Relaxed structures: Cs2YbCl4

Films of Cs2YbCl4 with (100) faces were cut to different thicknesses. Each has the bulk's composition, and bare surfaces. The in-plane lattice was held at the bulk's, and all atoms relaxed.

Cs2YbCl4 (I4/mmm), relaxed in HSE06:
{"group": "I4/mmm", "cell": {"a": 5.463, "c": 17.424}, "sites": [["Cl", "4c", 0, 0.5, 0], ["Cl", "4e", 0, 0, 0.1585], ["Cs", "4e", 0, 0, 0.3564], ["Yb", "2a", 0, 0, 0]]}

The (100) surface of Cs2YbCl4 (I4/mmm), 5.3 Å film, relaxed in HSE06:
14
Lattice="17.4226 0 0 0 5.463 0 0 0 15.6581" pbc="T T F"
Cl 0 0 6.061
Cl 8.711 0 6.565
Cs 2.557 2.732 6.637
Cs 14.866 2.732 6.637
Cl 5.978 2.732 6.881
Yb 8.711 2.732 6.931
Cl 11.445 2.732 6.881
Yb 0 0 8.727
Cl 2.733 0 8.777
Cl 14.689 0 8.777
Cs 6.155 0 9.021
Cs 11.268 0 9.021
Cl 0 2.732 9.093
Cl 8.711 2.732 9.597

The (100) surface of Cs2YbCl4 (I4/mmm), 5.3 Å film, relaxed in PBEsol:
14
Lattice="17.0246 0 0 0 5.3162 0 0 0 15.6581" pbc="T T F"
Cl 0 0 6.094
Cl 8.512 0 6.561
Cs 2.479 2.658 6.658
Cs 14.545 2.658 6.658
Cl 5.84 2.658 6.888
Cl 11.184 2.658 6.888
Yb 8.512 2.658 6.961
Yb 0 0 8.697
Cl 2.672 0 8.77
Cl 14.353 0 8.77
Cs 6.033 0 9
Cs 10.992 0 9
Cl 0 2.658 9.097
Cl 8.512 2.658 9.564

The (100) surface of Cs2YbCl4 (I4/mmm), 5.3 Å film, relaxed in r2SCAN:
14
Lattice="17.3222 0 0 0 5.3778 0 0 0 15.6581" pbc="T T F"
Cl 0 0 6.061
Cl 8.661 0 6.575
Cs 2.535 2.689 6.607
Cs 14.788 2.689 6.607
Cl 5.96 2.689 6.879
Cl 11.362 2.689 6.879
Yb 8.661 2.689 6.961
Yb 0 0 8.697
Cl 2.701 0 8.779
Cl 14.622 0 8.779
Cs 6.126 0 9.052
Cs 11.196 0 9.052
Cl 0 2.689 9.083
Cl 8.661 2.689 9.597

The (100) surface of Cs2YbCl4 (I4/mmm), 10.6 Å film, relaxed in HSE06:
28
Lattice="17.4226 0 0 0 5.463 0 0 0 20.9743" pbc="T T F"
Cl 0 0 6.178
Cl 8.711 0 6.321
Cs 2.563 2.732 6.644
Yb 8.711 2.732 6.608
Cs 14.859 2.732 6.644
Cl 5.978 2.732 6.743
Cl 11.444 2.732 6.743
Yb 0 0 8.903
Cl 2.766 0 8.943
Cl 14.656 0 8.943
Cs 6.235 0 9.063
Cs 11.187 0 9.063
Cl 0 2.732 9.072
Cl 8.711 2.732 9.295
Cl 0 0 11.679
Cl 8.711 0 11.902
Cs 2.476 2.732 11.911
Cs 14.947 2.732 11.911
Cl 5.945 2.732 12.031
Cl 11.478 2.732 12.031
Yb 8.711 2.732 12.071
Cl 2.733 0 14.231
Cl 14.69 0 14.231
Cs 6.148 0 14.33
Cs 11.275 0 14.33
Yb 0 0 14.366
Cl 0 2.732 14.654
Cl 8.711 2.732 14.796

The (100) surface of Cs2YbCl4 (I4/mmm), 10.6 Å film, relaxed in PBEsol:
28
Lattice="17.0246 0 0 0 5.3162 0 0 0 20.9743" pbc="T T F"
Cl 0 0 6.301
Cl 8.512 0 6.358
Yb 8.512 2.658 6.691
Cs 2.491 2.658 6.761
Cl 5.838 2.658 6.838
Cl 11.187 2.658 6.838
Cs 14.534 2.658 6.761
Yb 0 0 8.961
Cl 2.699 0 9.027
Cl 14.326 0 9.027
Cs 6.115 0 9.109
Cs 10.91 0 9.109
Cl 0 2.658 9.145
Cl 8.512 2.658 9.308
Cl 0 0 11.666
Cl 8.512 0 11.829
Cs 2.397 2.658 11.865
Cl 5.813 2.658 11.948
Cl 11.211 2.658 11.948
Cs 14.627 2.658 11.865
Yb 8.512 2.658 12.013
Cl 2.675 0 14.137
Cl 14.35 0 14.137
Cs 6.021 0 14.214
Cs 11.003 0 14.214
Yb 0 0 14.284
Cl 0 2.658 14.616
Cl 8.512 2.658 14.673

The (100) surface of Cs2YbCl4 (I4/mmm), 10.6 Å film, relaxed in r2SCAN:
28
Lattice="17.3222 0 0 0 5.3778 0 0 0 20.9743" pbc="T T F"
Cl 0 0 6.233
Cl 8.661 0 6.351
Cs 2.549 2.689 6.668
Yb 8.661 2.689 6.673
Cs 14.774 2.689 6.668
Cl 5.956 2.689 6.798
Cl 11.366 2.689 6.798
Yb 0 0 8.923
Cl 2.732 0 9.003
Cl 14.591 0 9.003
Cs 6.212 0 9.139
Cs 11.11 0 9.139
Cl 0 2.689 9.083
Cl 8.661 2.689 9.32
Cl 0 0 11.655
Cs 2.449 2.689 11.836
Cs 14.874 2.689 11.836
Cl 8.661 0 11.891
Cl 5.929 2.689 11.971
Cl 11.393 2.689 11.971
Yb 8.661 2.689 12.051
Cl 2.705 0 14.176
Cl 14.617 0 14.176
Yb 0 0 14.301
Cs 6.113 0 14.306
Cs 11.21 0 14.306
Cl 0 2.689 14.623
Cl 8.661 2.689 14.741
